Computed properties of Y3FeAg (P21/m)

The starting structure is a calculated one from the Alexandria database (agm005761706).

We optimised the atoms and lattice with plane-wave r2SCAN in our DFT code, keeping the symmetry. We then ran the hybrid HSE06 (our DFT code) and SG4 (VASP) on the result. For comparison we relaxed it with PBEsol (our DFT code).

Computing times, on virtual CPUs of a shared AMD EPYC server
Method | k-points | One run
r2SCAN (our DFT code) | 4×8×4 | 1.8 min on 1 CPU
r2SCAN (VASP) | 4×8×4 | not given
PBEsol (our DFT code) | 4×8×4 | 82 s on 1 CPU
SG4 (VASP) | 4×8×4 | not given
r2SCAN (our DFT code, second run) | 4×8×4 | 77 s on 1 CPU
HSE06 (our DFT code) | 4×8×4 | 2.2 min on 6 CPUs
One run is the wall time to compute the 10-atom cell from scratch, at fixed geometry with those k-points, plus any analysis of its bands, orbitals and charges, which differs between methods.

The properties listed below are for a state with no moment on Fe. HSE06 tends to make a metal's bands too wide and its moments too large, so a GGA is often nearer to measurement. SG4 is a GGA for solids, built on the semiclassical atom's expansion to fourth order. The density of states is a broadened average over interpolated bands, and can be 20% or more from the value at the Fermi level itself.

The crystal is monoclinic (P21/m). Its primitive cell in POSCAR format:
Y3FeAg
1.0
8.3344 0 -0.0312
0 3.8066 0
-3.0665 0 7.8572
Fe Y Ag
2 6 2
Direct
0.4453 0.75 0.4602
0.5547 0.25 0.5398
0.0608 0.75 0.1895
0.9392 0.25 0.8105
0.5905 0.75 0.8334
0.4095 0.25 0.1666
0.7732 0.75 0.4349
0.2268 0.25 0.5651
0.223 0.75 0.8603
0.777 0.25 0.1397

Property | Method and value
Formation energy (eV/atom) | r2SCAN gives −0.015, PBEsol gives −0.133
Volume per atom (Å³) | r2SCAN gives 24.89, PBEsol gives 23.71
Bulk modulus (GPa) | PBEsol gives 62
Density of states at E_F (states/eV per atom) | r2SCAN gives 1.02, HSE06 gives 0.74, PBEsol gives 1.15, SG4 gives 1.15
Shear modulus (GPa) | PBEsol gives 16
Debye temperature from elasticity (K) | PBEsol gives 192
Highest phonon at Γ (cm⁻¹) | PBEsol gives 313

It has no band gap in r2SCAN. It has none in HSE06 either. The machine-learned potential SevenNet-l3i5 has no result, as it relaxes the parent to another structure.

At 0 K, PBEsol finds no imaginary vibration at the zone centre.